Relaxed structures: Tl3VS4

In Tl3VS4, a fraction x of the S atoms was replaced by Se. Every composition used one cell of 8 atoms with 4 of these sites, and the atoms and the lattice relaxed.

Tl3VS4 (I-43m), relaxed in r2SCAN (our DFT code):
{"group": "I-43m", "cell": {"a": 7.59}, "sites": [["S", "8c", 0.1639, 0.1639, 0.8361], ["Tl", "6b", 0, 0, 0.5], ["V", "2a", 0, 0, 0]]}

Tl3VS4 (I-43m), relaxed in LDA (GPAW):
{"group": "I-43m", "cell": {"a": 7.3}, "sites": [["S", "8c", 0.1687, 0.1687, 0.8313], ["Tl", "6b", 0, 0, 0.5], ["V", "2a", 0, 0, 0]]}

Tl3VS4 (I-43m), relaxed in vdW-DF2 (VASP):
{"group": "I-43m", "cell": {"a": 7.877}, "sites": [["S", "8c", 0.1613, 0.1613, 0.8387], ["Tl", "6b", 0, 0, 0.5], ["V", "2a", 0, 0, 0]]}

Tl3VS4 (I-43m), relaxed in r2SCAN+SOC (our DFT code):
{"group": "I-43m", "cell": {"a": 7.571}, "sites": [["S", "8c", 0.1643, 0.1643, 0.8357], ["Tl", "6b", 0, 0, 0.5], ["V", "2a", 0, 0, 0]]}

Tl3VS4 (I-43m), relaxed in HSE06 (VASP):
{"group": "I-43m", "cell": {"a": 7.637}, "sites": [["S", "8c", 0.1616, 0.1616, 0.8384], ["Tl", "6b", 0, 0, 0.5], ["V", "2a", 0, 0, 0]]}

Tl3VS4 (I-43m), relaxed in SCAN0 (VASP):
{"group": "I-43m", "cell": {"a": 7.578}, "sites": [["S", "8c", 0.1624, 0.1624, 0.8376], ["Tl", "6b", 0, 0, 0.5], ["V", "2a", 0, 0, 0]]}

Tl3VSeS3 (R3m), relaxed in r2SCAN (our DFT code):
{"group": "R3m", "cell": {"a": 10.683, "c": 6.806}, "sites": [["S", "9b", 0.109, 0.218, 0.8977], ["Se", "3a", 0, 0, 0.3444], ["Tl", "9b", 0.1761, 0.3523, 0.3187], ["V", "3a", 0, 0, 0.0063]]}

Tl3VSeS3 (R3m), relaxed in vdW-DF2 (VASP):
{"group": "R3m", "cell": {"a": 10.993, "c": 7.196}, "sites": [["S", "9b", 0.1081, 0.2161, 0.9042], ["Se", "3a", 0, 0, 0.3382], ["Tl", "9b", 0.1785, 0.3571, 0.3134], ["V", "3a", 0, 0, 0.0091]]}

Tl3VSeS3 (R3m), relaxed in r2SCAN+SOC (our DFT code):
{"group": "R3m", "cell": {"a": 10.666, "c": 6.775}, "sites": [["S", "9b", 0.1092, 0.2184, 0.8967], ["Se", "3a", 0, 0, 0.3453], ["Tl", "9b", 0.1759, 0.3519, 0.3196], ["V", "3a", 0, 0, 0.0057]]}

Tl3VSeS3 (R3m), relaxed in HSE06 (VASP):
{"group": "R3m", "cell": {"a": 10.761, "c": 6.828}, "sites": [["S", "9b", 0.1073, 0.2147, 0.8986], ["Se", "3a", 0, 0, 0.3409], ["Tl", "9b", 0.1763, 0.3526, 0.3192], ["V", "3a", 0, 0, 0.0059]]}

Tl3VSe2S2 (Fmm2), relaxed in r2SCAN (our DFT code):
{"group": "Fmm2", "cell": {"a": 10.632, "b": 11.151, "c": 7.742}, "sites": [["S", "8d", 0.1634, 0, 0.1554], ["Se", "8c", 0, 0.1694, 0.8254], ["Tl", "4a", 0, 0, 0.4809], ["Tl", "8b", 0.25, 0.25, 0.032], ["V", "4a", 0, 0, 0.9934]]}

Tl3VSe2S2 (Fmm2), relaxed in LDA (GPAW):
{"group": "Fmm2", "cell": {"a": 10.162, "b": 10.758, "c": 7.449}, "sites": [["S", "8d", 0.1686, 0, 0.1586], ["Se", "8c", 0, 0.1748, 0.8204], ["Tl", "4a", 0, 0, 0.4808], ["Tl", "8b", 0.25, 0.25, 0.0354], ["V", "4a", 0, 0, 0.9904]]}

Tl3VSe2S2 (Fmm2), relaxed in vdW-DF2 (VASP):
{"group": "Fmm2", "cell": {"a": 10.868, "b": 11.765, "c": 8.066}, "sites": [["S", "8d", 0.163, 0, 0.1484], ["Se", "8c", 0, 0.1654, 0.8247], ["Tl", "4a", 0, 0, 0.4769], ["Tl", "8b", 0.25, 0.25, 0.0437], ["V", "4a", 0, 0, 0.9895]]}

Tl3VSe2S2 (Fmm2), relaxed in r2SCAN+SOC (our DFT code):
{"group": "Fmm2", "cell": {"a": 10.621, "b": 11.108, "c": 7.718}, "sites": [["S", "8d", 0.1637, 0, 0.1566], ["Se", "8c", 0, 0.17, 0.8254], ["Tl", "4a", 0, 0, 0.4815], ["Tl", "8b", 0.25, 0.25, 0.0302], ["V", "4a", 0, 0, 0.9941]]}

Tl3VSe2S2 (Fmm2), relaxed in HSE06 (VASP):
{"group": "Fmm2", "cell": {"a": 10.71, "b": 11.207, "c": 7.781}, "sites": [["S", "8d", 0.1608, 0, 0.1536], ["Se", "8c", 0, 0.1674, 0.8276], ["Tl", "4a", 0, 0, 0.4808], ["Tl", "8b", 0.25, 0.25, 0.0314], ["V", "4a", 0, 0, 0.9939]]}

Tl3VSe2S2 (Fmm2), relaxed in SCAN0 (VASP):
{"group": "Fmm2", "cell": {"a": 10.616, "b": 11.123, "c": 7.716}, "sites": [["S", "8d", 0.162, 0, 0.1545], ["Se", "8c", 0, 0.1678, 0.8272], ["Tl", "4a", 0, 0, 0.4811], ["Tl", "8b", 0.25, 0.25, 0.0307], ["V", "4a", 0, 0, 0.994]]}

Tl3VSe3S (R3m), relaxed in r2SCAN (our DFT code):
{"group": "R3m", "cell": {"a": 11.093, "c": 6.602}, "sites": [["S", "3a", 0, 0, 0.6822], ["Se", "9b", 0.2207, 0.4413, 0.7848], ["Tl", "9b", 0.1738, 0.3477, 0.3191], ["V", "3a", 0, 0, 0.006]]}

Tl3VSe3S (R3m), relaxed in vdW-DF2 (VASP):
{"group": "R3m", "cell": {"a": 11.589, "c": 6.817}, "sites": [["S", "3a", 0, 0, 0.6887], ["Se", "9b", 0.2216, 0.1108, 0.1197], ["Tl", "9b", 0.1755, 0.3509, 0.3145], ["V", "3a", 0, 0, 0.0087]]}

Tl3VSe3S (R3m), relaxed in r2SCAN+SOC (our DFT code):
{"group": "R3m", "cell": {"a": 11.06, "c": 6.589}, "sites": [["S", "3a", 0, 0, 0.6811], ["Se", "9b", 0.2203, 0.4407, 0.7847], ["Tl", "9b", 0.1735, 0.347, 0.3198], ["V", "3a", 0, 0, 0.0054]]}

Tl3VSe3S (R3m), relaxed in HSE06 (VASP):
{"group": "R3m", "cell": {"a": 11.156, "c": 6.636}, "sites": [["S", "3a", 0, 0, 0.6869], ["Se", "9b", 0.2221, 0.4442, 0.7834], ["Tl", "9b", 0.1737, 0.3475, 0.3191], ["V", "3a", 0, 0, 0.0059]]}

Tl3VSe4 (I-43m), relaxed in vdW-DF2 (VASP):
{"group": "I-43m", "cell": {"a": 8.147}, "sites": [["Se", "8c", 0.166, 0.166, 0.834], ["Tl", "6b", 0, 0, 0.5], ["V", "2a", 0, 0, 0]]}
